Relaxed structures: VWRhPt

In VWRhPt, every Rh atom was replaced by Cu, Ag or Au. Each began in the structure of VWRhPt, and the atoms and the lattice relaxed within its symmetry.

VWRhPt (Pmmm), relaxed in BEEF-vdW (VASP):
{"group": "Pmmm", "cell": {"a": 3.827, "b": 3.884, "c": 3.953}, "sites": [["Pt", "1d", 0.5, 0, 0.5], ["Rh", "1g", 0, 0.5, 0.5], ["V", "1a", 0, 0, 0], ["W", "1f", 0.5, 0.5, 0]]}

VWRhPt (Pmmm), relaxed in revTPSS (VASP):
{"group": "Pmmm", "cell": {"a": 3.774, "b": 3.826, "c": 3.897}, "sites": [["Pt", "1d", 0.5, 0, 0.5], ["Rh", "1g", 0, 0.5, 0.5], ["V", "1a", 0, 0, 0], ["W", "1f", 0.5, 0.5, 0]]}

VWRhPt (Pmmm), relaxed in HSE12s (our DFT code):
{"group": "Pmmm", "cell": {"a": 3.767, "b": 3.823, "c": 3.902}, "sites": [["Pt", "1d", 0.5, 0, 0.5], ["Rh", "1g", 0, 0.5, 0.5], ["V", "1a", 0, 0, 0], ["W", "1f", 0.5, 0.5, 0]]}

VWCuPt (Pmmm), relaxed in PBEsol (our DFT code):
{"group": "Pmmm", "cell": {"a": 3.612, "b": 3.749, "c": 4.025}, "sites": [["Cu", "1g", 0, 0.5, 0.5], ["Pt", "1d", 0.5, 0, 0.5], ["V", "1a", 0, 0, 0], ["W", "1f", 0.5, 0.5, 0]]}

VWCuPt (Pmmm), relaxed in BEEF-vdW (VASP):
{"group": "Pmmm", "cell": {"a": 3.655, "b": 3.818, "c": 4.088}, "sites": [["Cu", "1g", 0, 0.5, 0.5], ["Pt", "1d", 0.5, 0, 0.5], ["V", "1a", 0, 0, 0], ["W", "1f", 0.5, 0.5, 0]]}

VWCuPt (Pmmm), relaxed in revTPSS (VASP):
{"group": "Pmmm", "cell": {"a": 3.592, "b": 3.761, "c": 4.024}, "sites": [["Cu", "1g", 0, 0.5, 0.5], ["Pt", "1d", 0.5, 0, 0.5], ["V", "1a", 0, 0, 0], ["W", "1f", 0.5, 0.5, 0]]}

VWCuPt (Pmmm), relaxed in HSE06 (our DFT code):
{"group": "Pmmm", "cell": {"a": 3.631, "b": 3.806, "c": 3.997}, "sites": [["Cu", "1g", 0, 0.5, 0.5], ["Pt", "1d", 0.5, 0, 0.5], ["V", "1a", 0, 0, 0], ["W", "1f", 0.5, 0.5, 0]]}

VWCuPt (Pmmm), relaxed in HSE12s (our DFT code):
{"group": "Pmmm", "cell": {"a": 3.623, "b": 3.814, "c": 3.989}, "sites": [["Cu", "1g", 0, 0.5, 0.5], ["Pt", "1d", 0.5, 0, 0.5], ["V", "1a", 0, 0, 0], ["W", "1f", 0.5, 0.5, 0]]}

VWAgPt (Pmmm), unstable to distortion according to a learned potential, relaxed in PBEsol (our DFT code):
{"group": "Pmmm", "cell": {"a": 3.732, "b": 3.843, "c": 4.127}, "sites": [["Ag", "1d", 0.5, 0, 0.5], ["Pt", "1g", 0, 0.5, 0.5], ["V", "1a", 0, 0, 0], ["W", "1f", 0.5, 0.5, 0]]}

VWAgPt (Pmmm), unstable to distortion according to a learned potential, relaxed in revTPSS (VASP):
{"group": "Pmmm", "cell": {"a": 3.735, "b": 3.838, "c": 4.125}, "sites": [["Ag", "1d", 0.5, 0, 0.5], ["Pt", "1g", 0, 0.5, 0.5], ["V", "1a", 0, 0, 0], ["W", "1f", 0.5, 0.5, 0]]}

VWAgPt (Pmmm), unstable to distortion according to a learned potential, relaxed in HSE06 (our DFT code):
{"group": "Pmmm", "cell": {"a": 3.773, "b": 3.851, "c": 4.124}, "sites": [["Ag", "1d", 0.5, 0, 0.5], ["Pt", "1g", 0, 0.5, 0.5], ["V", "1a", 0, 0, 0], ["W", "1f", 0.5, 0.5, 0]]}

VWAgPt (Pmmm), unstable to distortion according to a learned potential, relaxed in HSE12s (our DFT code):
{"group": "Pmmm", "cell": {"a": 3.775, "b": 3.852, "c": 4.114}, "sites": [["Ag", "1d", 0.5, 0, 0.5], ["Pt", "1g", 0, 0.5, 0.5], ["V", "1a", 0, 0, 0], ["W", "1f", 0.5, 0.5, 0]]}

VWAuPt (Pmmm), unstable to distortion according to a learned potential, relaxed in PBEsol (our DFT code):
{"group": "Pmmm", "cell": {"a": 3.762, "b": 3.833, "c": 4.128}, "sites": [["Au", "1d", 0.5, 0, 0.5], ["Pt", "1g", 0, 0.5, 0.5], ["V", "1a", 0, 0, 0], ["W", "1f", 0.5, 0.5, 0]]}

VWAuPt (Pmmm), unstable to distortion according to a learned potential, relaxed in revTPSS (VASP):
{"group": "Pmmm", "cell": {"a": 3.762, "b": 3.827, "c": 4.127}, "sites": [["Au", "1d", 0.5, 0, 0.5], ["Pt", "1g", 0, 0.5, 0.5], ["V", "1a", 0, 0, 0], ["W", "1f", 0.5, 0.5, 0]]}

VWAuPt (Pmmm), unstable to distortion according to a learned potential, relaxed in HSE06 (our DFT code):
{"group": "Pmmm", "cell": {"a": 3.755, "b": 3.821, "c": 4.181}, "sites": [["Au", "1d", 0.5, 0, 0.5], ["Pt", "1g", 0, 0.5, 0.5], ["V", "1a", 0, 0, 0], ["W", "1f", 0.5, 0.5, 0]]}

VWAuPt (Pmmm), unstable to distortion according to a learned potential, relaxed in HSE12s (our DFT code):
{"group": "Pmmm", "cell": {"a": 3.752, "b": 3.805, "c": 4.188}, "sites": [["Au", "1d", 0.5, 0, 0.5], ["Pt", "1g", 0, 0.5, 0.5], ["V", "1a", 0, 0, 0], ["W", "1f", 0.5, 0.5, 0]]}

VWAuPt (Pmmm), held on the lattice of VWRhPt, relaxed in r2SCAN (our DFT code):
{"group": "Pmmm", "cell": {"a": 3.793, "b": 3.849, "c": 3.916}, "sites": [["Au", "1g", 0, 0.5, 0.5], ["Pt", "1d", 0.5, 0, 0.5], ["V", "1a", 0, 0, 0], ["W", "1f", 0.5, 0.5, 0]]}

VWAuPt (Pmmm), held on the lattice of VWRhPt, relaxed in PBEsol (our DFT code):
{"group": "Pmmm", "cell": {"a": 3.775, "b": 3.831, "c": 3.897}, "sites": [["Au", "1g", 0, 0.5, 0.5], ["Pt", "1d", 0.5, 0, 0.5], ["V", "1a", 0, 0, 0], ["W", "1f", 0.5, 0.5, 0]]}

VWAuPt (Pmmm), held on the lattice of VWRhPt, relaxed in revTPSS (VASP):
{"group": "Pmmm", "cell": {"a": 3.774, "b": 3.826, "c": 3.897}, "sites": [["Au", "1g", 0, 0.5, 0.5], ["Pt", "1d", 0.5, 0, 0.5], ["V", "1a", 0, 0, 0], ["W", "1f", 0.5, 0.5, 0]]}

VWAuPt (Pmmm), held on the lattice of VWRhPt, relaxed in HSE06 (our DFT code):
{"group": "Pmmm", "cell": {"a": 3.779, "b": 3.833, "c": 3.902}, "sites": [["Au", "1g", 0, 0.5, 0.5], ["Pt", "1d", 0.5, 0, 0.5], ["V", "1a", 0, 0, 0], ["W", "1f", 0.5, 0.5, 0]]}

VWAuPt (Pmmm), held on the lattice of VWRhPt, relaxed in HSE12s (our DFT code):
{"group": "Pmmm", "cell": {"a": 3.767, "b": 3.822, "c": 3.902}, "sites": [["Au", "1g", 0, 0.5, 0.5], ["Pt", "1d", 0.5, 0, 0.5], ["V", "1a", 0, 0, 0], ["W", "1f", 0.5, 0.5, 0]]}
